Relaxed structures: HfCd2

Biaxial strain was applied to HfCd2 in the (0001) plane. Positive strain is tensile. The atoms and the rest of the lattice relaxed, so that the only stress is the imposed one.

HfCd2 (P63/mmc), -2% biaxial strain in the (0001) plane, relaxed in PBEsol (Quantum ESPRESSO):
{"group": "P6_3/mmc", "cell": {"a": 5.482, "c": 9.057}, "sites": [["Cd", "2a", 0, 0, 0], ["Cd", "6h", 0.1715, 0.343, 0.75], ["Hf", "4f", "1/3", "2/3", 0.0647]]}

HfCd2 (P63/mmc), -1% biaxial strain in the (0001) plane, relaxed in PBEsol (Quantum ESPRESSO):
{"group": "P6_3/mmc", "cell": {"a": 5.538, "c": 8.989}, "sites": [["Cd", "2a", 0, 0, 0], ["Cd", "6h", 0.172, 0.344, 0.75], ["Hf", "4f", "1/3", "2/3", 0.0653]]}

HfCd2 (P63/mmc), +1% biaxial strain in the (0001) plane, relaxed in PBEsol (Quantum ESPRESSO):
{"group": "P6_3/mmc", "cell": {"a": 5.65, "c": 8.856}, "sites": [["Cd", "2a", 0, 0, 0], ["Cd", "6h", 0.173, 0.346, 0.75], ["Hf", "4f", "1/3", "2/3", 0.0664]]}

HfCd2 (P63/mmc), +2% biaxial strain in the (0001) plane, relaxed in PBEsol (Quantum ESPRESSO):
{"group": "P6_3/mmc", "cell": {"a": 5.706, "c": 8.785}, "sites": [["Cd", "2a", 0, 0, 0], ["Cd", "6h", 0.1735, 0.3471, 0.75], ["Hf", "4f", "1/3", "2/3", 0.0671]]}

HfCd2 (P63/mmc), +2% biaxial strain in the (0001) plane, other dimensions held, relaxed in PBEsol (Quantum ESPRESSO):
{"group": "P6_3/mmc", "cell": {"a": 5.706, "c": 8.921}, "sites": [["Cd", "2a", 0, 0, 0], ["Cd", "6h", 0.1732, 0.3463, 0.75], ["Hf", "4f", "1/3", "2/3", 0.0667]]}
